Computed properties of KInO2 (Pna21)

KInO2 was modelled from AgAlO2 (Pna21) by replacing Ag by K, then replacing Al by In.

How was it computed?
r2SCAN: meta-GGA DFT (our DFT code), gave the structure
PBEsol: plane-wave DFT (our DFT code), relaxed for itself

Computing times, on virtual CPUs of a shared AMD EPYC server
Method | k-points | One run
r2SCAN (our DFT code) | 4×3×4 | 85 s on 1 CPU
r2SCAN (VASP) | 4×3×4 | not given
PBEsol (our DFT code) | 4×3×4 | 48 s on 1 CPU
r2SCAN+rVV10 (our DFT code) | 4×3×4 | 51 s on 1 CPU
TM (VASP) | 4×3×4 | not given
One run is the wall time to compute the 16-atom cell from scratch, at fixed geometry with those k-points, plus any analysis of its bands, orbitals and charges, which differs between methods.

Where are the atoms?
The crystal is orthorhombic (Pna21). Its primitive cell in fractional coordinates:
a, b, c = 5.646, 8.931, 5.616 Å; α, β, γ = 90°, 90°, 90°
O 0.013 0.5842 0.3605
O 0.987 0.4158 0.8605
O 0.487 0.0842 0.8605
O 0.513 0.9158 0.3605
O 0.0967 0.1675 0.4392
O 0.9033 0.8325 0.9392
O 0.4033 0.6675 0.9392
O 0.5967 0.3325 0.4392
In 0.0455 0.625 0.9967
In 0.9545 0.375 0.4967
In 0.4545 0.125 0.4967
In 0.5455 0.875 0.9967
K 0.0103 0.125 0.9685
K 0.9897 0.875 0.4685
K 0.4897 0.625 0.4685
K 0.5103 0.375 0.9685

What does the calculation predict?
Band gap (eV): r2SCAN gives 2.35, PBEsol gives 1.85
Formation energy (eV/atom): r2SCAN gives −1.705, PBEsol gives −1.544
Volume per atom (Å³): r2SCAN gives 17.70, PBEsol gives 17.64
Mean static permittivity: PBEsol gives 9.1

In r2SCAN the gap is direct; the valence edge is mainly O p. LDA in the program GPAW disagrees on the volume per atom, giving 16.16 Å³. The hybrid HSE06 in our DFT code has no result, as it relaxes the crystal to another structure. The hybrid HISS in our DFT code has no result, as it relaxes the crystal to another structure.

What is known of its stability?
At 0 K, r2SCAN finds no imaginary vibration at the zone centre.